LiSe8 (C2)

LiSe8 was built from LiO8 (C2) by replacing O by Se.

Method
r2SCAN: meta-GGA DFT (our DFT code), gave the structure
HSE06: hybrid DFT (our DFT code), relaxed for itself
PBEsol: plane-wave DFT (our DFT code), relaxed for itself
HSE12s: hybrid DFT (our DFT code), relaxed for itself

Computing times, on virtual CPUs of a shared Intel Xeon server
Method | k-points | One run
r2SCAN (our DFT code) | 5×5×6 | 4.3 min on 1 CPU
r2SCAN (VASP) | 5×5×6 | not given
PBEsol (our DFT code) | 5×5×6 | 3.1 min on 1 CPU
r2SCAN (our DFT code, second run) | 5×5×6 | 2.6 min on 4 CPUs
HSE06 (our DFT code) | 5×5×6 | 3.5 min on 8 CPUs
HSE12s (our DFT code) | 5×5×6 | 3.9 min on 8 CPUs
HSE06 (VASP) | 6×6×6 | not given
One run is the wall time to compute the 9-atom cell from scratch, at fixed geometry with those k-points, plus any analysis of its bands, orbitals and charges, which differs between methods. HSE06 (VASP) takes its exact exchange from every second k-point along each axis.

An atom moved by 1.6 Å as the cell relaxed, so its bonds may not be those that it was built with. The cell's proportions changed by 89% as it relaxed. HSE06 tends to make a metal's bands too wide and its moments too large, so a GGA is often nearer to measurement. HSE12s tends to make a metal's bands too wide and its moments too large, so a GGA is often nearer to measurement. HSE12s is a refit of the screened hybrid HSE06, with more exact exchange of half the range. The density of states is a broadened average over interpolated bands, and can be 20% or more from the value at the Fermi level itself.

Structure
Monoclinic, C2 (No. 5), with a = 12.184 Å, b = 7.986 Å, c = 5.510 Å, β = 107.7°
Li 2a (0, 0.880, 0)
Se 4c (0.0103, 0.489, 0.708), 4c (0.0802, 0.043, 0.422), 4c (0.3248, 0.197, 0.086), 4c (0.2723, 0.297, 0.419)

Properties
Property | Method and value
Formation energy (eV/atom) | r2SCAN gives −0.110, HSE06 gives −0.073, PBEsol gives −0.079
Volume per atom (Å³) | r2SCAN gives 28.37, HSE06 gives 29.15, PBEsol gives 25.82, HSE12s gives 29.01
Density of states at E_F (states/eV per atom) | r2SCAN gives 0.22, HSE06 gives 0.21, PBEsol gives 0.23, HSE12s gives 0.22
Highest phonon at Γ (cm⁻¹) | PBEsol gives 310

It has no band gap in r2SCAN, and the states at the Fermi level are mainly Se p. It has none in HSE06 or HSE12s either. AM05 in the program VASP has no result, as its relaxation didn't settle in 14 steps. SCAN+rVV10 in the program VASP has no result, as its relaxation didn't settle in 14 steps.

Stability
At 0 K, PBEsol finds it unstable against strain.